Relaxed structures: WMo3N4

Biaxial strain was applied to WMo3N4 in the (0001) plane. Positive strain is tensile. The atoms and the rest of the lattice relaxed, so that the only stress is the imposed one.

WMo3N4 (P-3m1), +1.5% biaxial strain in the (0001) plane, relaxed in PBE (Quantum ESPRESSO):
{"group": "P-3m1", "cell": {"a": 2.898, "c": 11.364}, "sites": [["Mo", "1a", 0, 0, 0], ["Mo", "2c", 0, 0, 0.2484], ["N", "2d", "1/3", "2/3", 0.6289], ["N", "2d", "1/3", "2/3", 0.8715], ["W", "1b", 0, 0, 0.5]]}

WMo3N4 (P-3m1), +3% biaxial strain in the (0001) plane, relaxed in PBE (Quantum ESPRESSO):
{"group": "P-3m1", "cell": {"a": 2.941, "c": 11.269}, "sites": [["Mo", "1a", 0, 0, 0], ["Mo", "2c", 0, 0, 0.2483], ["N", "2d", "1/3", "2/3", 0.6284], ["N", "2d", "1/3", "2/3", 0.8717], ["W", "1b", 0, 0, 0.5]]}

WMo3N4 (P-3m1), +4.5% biaxial strain in the (0001) plane, relaxed in PBE (Quantum ESPRESSO):
{"group": "P-3m1", "cell": {"a": 2.984, "c": 11.175}, "sites": [["Mo", "1a", 0, 0, 0], ["Mo", "2c", 0, 0, 0.2482], ["N", "2d", "1/3", "2/3", 0.6276], ["N", "2d", "1/3", "2/3", 0.8719], ["W", "1b", 0, 0, 0.5]]}

WMo3N4 (P-3m1), +4.5% biaxial strain in the (0001) plane, other dimensions held, relaxed in PBE (Quantum ESPRESSO):
{"group": "P-3m1", "cell": {"a": 2.984, "c": 11.462}, "sites": [["Mo", "1a", 0, 0, 0], ["Mo", "2c", 0, 0, 0.2483], ["N", "2d", "1/3", "2/3", 0.6282], ["N", "2d", "1/3", "2/3", 0.8711], ["W", "1b", 0, 0, 0.5]]}
